Relaxed structures: InAlAsSb

One point defect at a time was put into InAlAsSb: In-on-Al antisite; In vacancy; In-on-Sb antisite. The perfect cell has 28 atoms. Its lattice was held, and the atoms relaxed.

A neutral In-on-Al antisite in InAlAsSb (R3m), 28-atom cell, relaxed in PBE (VASP):
{"group": "R3", "cell": {"a": 11.545, "c": 21.629}, "sites": [["Al", "9b", 0.0462, 0.8113, 0.6621], ["Al", "9b", 0.1424, 0.4319, 0.9941], ["As", "3a", 0, 0, 0.6294], ["As", "9b", 0.0453, 0.8066, 0.2972], ["As", "9b", 0.1326, 0.4152, 0.6281], ["In", "3a", 0, 0, 0.5056], ["In", "3a", 0, 0, 0.9963], ["In", "9b", 0.0482, 0.8062, 0.1739], ["In", "9b", 0.141, 0.4254, 0.505], ["Sb", "3a", 0, 0, 0.1266], ["Sb", "9b", 0.0481, 0.8107, 0.786], ["Sb", "9b", 0.1446, 0.4289, 0.1178]]}

A neutral In vacancy in InAlAsSb (R3m), 28-atom cell, relaxed in PBE (VASP):
{"group": "R3", "cell": {"a": 11.545, "c": 21.629}, "sites": [["Al", "3a", 0, 0, 0.2805], ["Al", "9b", 0.045, 0.8199, 0.9467], ["Al", "9b", 0.1472, 0.4335, 0.2816], ["As", "3a", 0, 0, 0.9036], ["As", "9b", 0.0508, 0.808, 0.581], ["As", "9b", 0.1397, 0.4254, 0.918], ["In", "9b", 0.0674, 0.8124, 0.4568], ["In", "9b", 0.1406, 0.415, 0.7933], ["Sb", "3a", 0, 0, 0.4061], ["Sb", "9b", 0.057, 0.813, 0.0721], ["Sb", "9b", 0.1796, 0.0313, 0.7399]]}

A neutral In-on-Sb antisite in InAlAsSb (R3m), 28-atom cell, relaxed in PBE (VASP):
{"group": "R3", "cell": {"a": 11.545, "c": 21.629}, "sites": [["Al", "3a", 0, 0, 0.5574], ["Al", "9b", 0.051, 0.811, 0.2335], ["Al", "9b", 0.1423, 0.426, 0.5674], ["As", "3a", 0, 0, 0.2025], ["As", "9b", 0.0487, 0.8096, 0.8727], ["As", "9b", 0.1413, 0.4266, 0.1973], ["In", "3a", 0, 0, 0.0782], ["In", "3a", 0, 0, 0.6774], ["In", "9b", 0.0405, 0.8234, 0.7507], ["In", "9b", 0.1431, 0.4208, 0.0739], ["Sb", "9b", 0.0559, 0.8091, 0.3579], ["Sb", "9b", 0.1488, 0.4201, 0.6914]]}
